Relaxed structures: BaCO3

Films of BaCO3 with (001) faces were cut to different thicknesses. Each has the bulk's composition, and bare surfaces. The in-plane lattice was held at the bulk's, and all atoms relaxed.

BaCO3 (Pnma), relaxed in LDA (VASP):
{"group": "Pnma", "cell": {"a": 6.167, "b": 5.273, "c": 8.893}, "sites": [["Ba", "4c", 0.2461, 0.75, 0.4163], ["C", "4c", 0.0858, 0.75, 0.7551], ["O", "4c", 0.0928, 0.75, 0.9001], ["O", "8d", 0.0862, 0.5381, 0.6825]]}

The (001) surface of BaCO3 (Pnma), 4.4 Å film, relaxed in LDA (VASP):
10
Lattice="6.168 0 0 0 5.2737 0 0 0 15.9449" pbc="T T F"
O 4.29 3.955 6.056
Ba 5.021 1.318 6.615
C 3.528 3.955 7.095
O 3.158 2.83 7.614
O 3.158 5.081 7.614
O 0.074 2.83 8.331
O 0.074 5.081 8.331
C 0.444 3.955 8.85
Ba 1.937 1.318 9.33
O 1.206 3.955 9.889

The (001) surface of BaCO3 (Pnma), 8.9 Å film, relaxed in LDA (VASP):
20
Lattice="6.168 0 0 0 5.2737 0 0 0 20.3718" pbc="T T F"
O 3.845 3.955 6.56
Ba 4.735 1.318 6.67
O 0.478 2.829 7.473
O 0.478 5.081 7.473
C 3.653 3.955 7.822
C 0.533 3.955 8.091
O 3.59 2.839 8.485
O 3.59 5.071 8.485
O 0.66 3.955 9.388
Ba 1.584 1.318 9.491
Ba 4.584 3.955 10.881
O 5.508 1.318 10.984
O 2.578 0.202 11.887
O 2.578 2.435 11.887
C 5.635 1.318 12.281
C 2.515 1.318 12.55
O 5.69 0.193 12.899
O 5.69 2.444 12.899
Ba 1.433 3.955 13.701
O 2.323 1.318 13.812

The (001) surface of BaCO3 (Pnma), 13.3 Å film, relaxed in LDA (VASP):
30
Lattice="6.168 0 0 0 5.2737 0 0 0 24.7986" pbc="T T F"
O 3.825 3.955 6.572
Ba 4.707 1.318 6.658
O 0.463 2.829 7.429
O 0.463 5.081 7.429
C 3.648 3.955 7.837
C 0.506 3.955 8.047
O 3.592 2.839 8.499
O 3.592 5.072 8.499
O 0.61 3.955 9.346
Ba 1.563 1.318 9.459
Ba 4.582 3.955 10.904
O 5.548 1.318 11.033
O 2.552 0.201 11.831
O 2.552 2.436 11.831
C 5.623 1.318 12.323
C 2.539 1.318 12.476
O 5.636 0.201 12.967
O 5.636 2.436 12.967
O 2.464 1.318 13.765
Ba 1.498 3.955 13.895
Ba 4.647 1.318 15.34
O 3.694 3.955 15.452
O 0.508 2.839 16.299
O 0.508 5.072 16.299
C 3.59 3.955 16.751
C 0.564 3.955 16.962
O 3.547 2.829 17.37
O 3.547 5.081 17.37
Ba 1.623 1.318 18.141
O 0.741 3.955 18.227

The (001) surface of BaCO3 (Pnma), 17.7 Å film, relaxed in LDA (VASP):
40
Lattice="6.168 0 0 0 5.2737 0 0 0 29.2255" pbc="T T F"
Ba 4.707 1.318 6.645
O 3.826 3.955 6.564
O 0.468 2.829 7.407
O 0.468 5.081 7.407
C 3.653 3.955 7.83
C 0.509 3.955 8.025
O 3.599 2.838 8.492
O 3.599 5.072 8.492
O 0.611 3.955 9.325
Ba 1.565 1.318 9.443
Ba 4.594 3.955 10.894
O 5.563 1.318 11.037
O 2.561 0.201 11.806
O 2.561 2.436 11.806
C 5.625 1.318 12.328
C 2.557 1.318 12.452
O 5.633 0.201 12.972
O 5.633 2.436 12.972
O 2.501 1.318 13.742
Ba 1.51 3.955 13.871
Ba 4.658 1.318 15.354
O 3.667 3.955 15.484
O 0.535 2.837 16.253
O 0.535 5.073 16.253
C 3.611 3.955 16.773
C 0.543 3.955 16.898
O 3.607 2.838 17.419
O 3.607 5.073 17.419
O 0.605 3.955 18.188
Ba 1.574 1.318 18.332
Ba 4.603 3.955 19.783
O 5.557 1.318 19.901
O 2.569 0.202 20.733
O 2.569 2.435 20.733
C 5.659 1.318 21.2
C 2.515 1.318 21.396
O 5.7 0.192 21.819
O 5.7 2.445 21.819
Ba 1.461 3.955 22.58
O 2.342 1.318 22.661
